Relaxed structures: Ge2TeSe

Biaxial strain was applied to Ge2TeSe in the (0001) plane. Positive strain is tensile. The atoms and the rest of the lattice relaxed, so that the only stress is the imposed one.

Ge2TeSe (R3m), -1% biaxial strain in the (0001) plane, relaxed in PBEsol (VASP):
{"group": "R3m", "cell": {"a": 4.006, "c": 41.028}, "sites": [["Ge", "3a", 0, 0, 0.0045], ["Ge", "3a", 0, 0, 0.2493], ["Ge", "3a", 0, 0, 0.4945], ["Ge", "3a", 0, 0, 0.7497], ["Se", "3a", 0, 0, 0.1288], ["Se", "3a", 0, 0, 0.3837], ["Te", "3a", 0, 0, 0.6328], ["Te", "3a", 0, 0, 0.8776]]}

Ge2TeSe (R3m), -2% biaxial strain in the (0001) plane, relaxed in PBEsol (VASP):
{"group": "R3m", "cell": {"a": 3.965, "c": 41.44}, "sites": [["Ge", "3a", 0, 0, 0.0044], ["Ge", "3a", 0, 0, 0.2492], ["Ge", "3a", 0, 0, 0.4946], ["Ge", "3a", 0, 0, 0.7497], ["Se", "3a", 0, 0, 0.1288], ["Se", "3a", 0, 0, 0.3838], ["Te", "3a", 0, 0, 0.6328], ["Te", "3a", 0, 0, 0.8777]]}

Ge2TeSe (R3m), -3% biaxial strain in the (0001) plane, relaxed in PBEsol (VASP):
{"group": "R3m", "cell": {"a": 3.925, "c": 41.912}, "sites": [["Ge", "3a", 0, 0, 0.2503], ["Ge", "3a", 0, 0, 0.5054], ["Ge", "3a", 0, 0, 0.7508], ["Ge", "3a", 0, 0, 0.9956], ["Se", "3a", 0, 0, 0.6162], ["Se", "3a", 0, 0, 0.8712], ["Te", "3a", 0, 0, 0.1224], ["Te", "3a", 0, 0, 0.3672]]}

Ge2TeSe (R3m), -3% biaxial strain in the (0001) plane, other dimensions held, relaxed in PBEsol (VASP):
{"group": "R3m", "cell": {"a": 3.925, "c": 40.61}, "sites": [["Ge", "3a", 0, 0, 0.2497], ["Ge", "3a", 0, 0, 0.505], ["Ge", "3a", 0, 0, 0.7502], ["Ge", "3a", 0, 0, 0.9947], ["Se", "3a", 0, 0, 0.6168], ["Se", "3a", 0, 0, 0.872], ["Te", "3a", 0, 0, 0.123], ["Te", "3a", 0, 0, 0.3676]]}
